Relaxed structures: Si3N4

Biaxial strain was applied to Si3N4 in the (0001) plane. Positive strain is tensile. The atoms and the rest of the lattice relaxed, so that the only stress is the imposed one.

Si3N4 (P63/m), -1.2% biaxial strain in the (0001) plane, relaxed in PBEsol:
{"group": "P6_3/m", "cell": {"a": 7.533, "c": 2.926}, "sites": [["N", "2d", "1/3", "2/3", 0.75], ["N", "6h", 0.0294, 0.3296, 0.25], ["Si", "6h", 0.172, 0.4057, 0.75]]}

Si3N4 (P63/m), +1.2% biaxial strain in the (0001) plane, relaxed in PBEsol:
{"group": "P6_3/m", "cell": {"a": 7.716, "c": 2.897}, "sites": [["N", "2d", "1/3", "2/3", 0.75], ["N", "6h", 0.0299, 0.3303, 0.25], ["Si", "6h", 0.1756, 0.4069, 0.75]]}

Si3N4 (P63/m), +2.4% biaxial strain in the (0001) plane, relaxed in PBEsol:
{"group": "P6_3/m", "cell": {"a": 7.808, "c": 2.885}, "sites": [["N", "2d", "1/3", "2/3", 0.75], ["N", "6h", 0.0302, 0.3306, 0.25], ["Si", "6h", 0.1771, 0.4074, 0.75]]}

Si3N4 (P63/m), +2.4% biaxial strain in the (0001) plane, other dimensions held, relaxed in PBEsol:
{"group": "P6_3/m", "cell": {"a": 7.808, "c": 2.91}, "sites": [["N", "2d", "1/3", "2/3", 0.75], ["N", "6h", 0.0311, 0.3307, 0.25], ["Si", "6h", 0.1772, 0.407, 0.75]]}
